Relaxed structures: Na2Cu2TeO6

One point defect at a time was put into Na2Cu2TeO6: Na vacancy; Cu vacancy. The perfect cell has 33 atoms. Its lattice was held, and the atoms relaxed.

A neutral Cu vacancy in Na2Cu2TeO6 (C2/m), 33-atom cell, spin-polarized, relaxed in r2SCAN:
32
Lattice="-0.403 -4.3239 -5.4061 -0.403 4.3239 -5.4061 8.6652 4.3239 0.0371" pbc="T T T"
O 3.205 1.38 -9.275
O 5.988 2.828 -9.174
O -0.282 -0.128 -8.995
Cu 0.84 -1.35 -8.103
Cu 3.663 2.869 -8.067
Te 6.658 4.295 -8.077
O 1.962 -0.128 -7.211
O 4.787 4.318 -7.245
O 4.22 1.374 -6.901
O 7.13 2.827 -6.902
O 7.14 5.704 -6.893
O 1.453 3.216 -6.779
Na 2.326 1.584 -5.505
Na 5.374 2.632 -5.381
Na 5.374 5.857 -5.381
Na 8.249 7.039 -5.421
Na -0.243 -2.74 -5.295
Na 2.499 -1.609 -5.341
O 0.63 -1.108 -4.02
O 6.528 1.374 -3.861
O 3.617 2.827 -3.861
O 0.655 1.583 -3.758
O 3.082 0.042 -3.563
O 5.961 4.318 -3.518
Te 1.243 0.018 -2.697
Cu 4.159 1.398 -2.705
Cu 7.085 2.869 -2.696
Te 4.09 4.295 -2.686
Cu 6.992 5.722 -2.652
O 8.068 4.366 -1.794
O 1.83 1.583 -1.636
O 4.76 2.828 -1.589

A neutral Cu vacancy in Na2Cu2TeO6 (C2/m), 33-atom cell, spin-polarized, relaxed in PBE:
32
Lattice="-0.392 -4.3718 -5.5034 -0.392 4.3718 -5.5034 8.9155 4.3718 0.0016" pbc="T T T"
O 3.368 1.398 -9.463
O 6.221 2.85 -9.379
O -0.274 -0.12 -9.137
Cu 0.898 -1.355 -8.255
Cu 3.836 2.894 -8.25
Te 6.886 4.336 -8.257
O 2.069 -0.12 -7.373
O 4.962 4.359 -7.42
O 7.336 2.846 -7.057
O 4.342 1.396 -7.045
O 7.344 5.77 -7.045
O 1.436 3.271 -6.872
Na 2.404 1.625 -5.637
Na 2.609 -1.629 -5.458
Na 5.552 2.623 -5.502
Na 5.552 5.912 -5.502
Na 8.494 7.115 -5.546
Na -0.216 -2.746 -5.369
O 0.751 -1.101 -4.134
O 6.761 1.396 -3.959
O 3.768 2.846 -3.947
O 0.72 1.609 -3.841
O 3.2 0.037 -3.592
O 6.142 4.359 -3.585
Te 1.29 0.022 -2.751
Cu 4.289 1.41 -2.76
Cu 7.267 2.894 -2.754
Te 4.217 4.336 -2.748
Cu 7.206 5.782 -2.742
O 8.295 4.409 -1.91
O 1.86 1.609 -1.662
O 4.883 2.85 -1.625
